Relaxed structures: CrTaS4

In CrTaS4 at 0.5 GPa, every Cr atom was replaced by Ti, Mn, Fe or Co. Each began in the structure of CrTaS4, and the atoms and the lattice relaxed at 0.5 GPa within its symmetry.

TiTaS4 (P-6m2), at 0.5 GPa, relaxed in rev-vdW-DF2 (VASP):
{"group": "P-6m2", "cell": {"a": 3.316, "c": 11.961}, "sites": [["S", "2g", 0, 0, 0.3689], ["S", "2h", "1/3", "2/3", 0.1258], ["Ta", "1d", "1/3", "2/3", 0.5], ["Ti", "1a", 0, 0, 0]]}

MnTaS4 (P-6m2), at 0.5 GPa, spin-polarized, relaxed in rev-vdW-DF2 (VASP):
{"group": "P-6m2", "cell": {"a": 3.213, "c": 11.736}, "sites": [["Mn", "1a", 0, 0, 0], ["S", "2g", 0, 0, 0.3633], ["S", "2h", "1/3", "2/3", 0.1166], ["Ta", "1d", "1/3", "2/3", 0.5]]}

FeTaS4 (P-6m2), at 0.5 GPa, spin-polarized, relaxed in rev-vdW-DF2 (VASP):
{"group": "P-6m2", "cell": {"a": 3.241, "c": 11.556}, "sites": [["Fe", "1a", 0, 0, 0], ["S", "2g", 0, 0, 0.3621], ["S", "2h", "1/3", "2/3", 0.1141], ["Ta", "1d", "1/3", "2/3", 0.5]]}

CoTaS4 (P-6m2), at 0.5 GPa, relaxed in rev-vdW-DF2 (VASP):
{"group": "P-6m2", "cell": {"a": 3.279, "c": 11.27}, "sites": [["Co", "1a", 0, 0, 0], ["S", "2g", 0, 0, 0.3597], ["S", "2h", "1/3", "2/3", 0.108], ["Ta", "1d", "1/3", "2/3", 0.5]]}
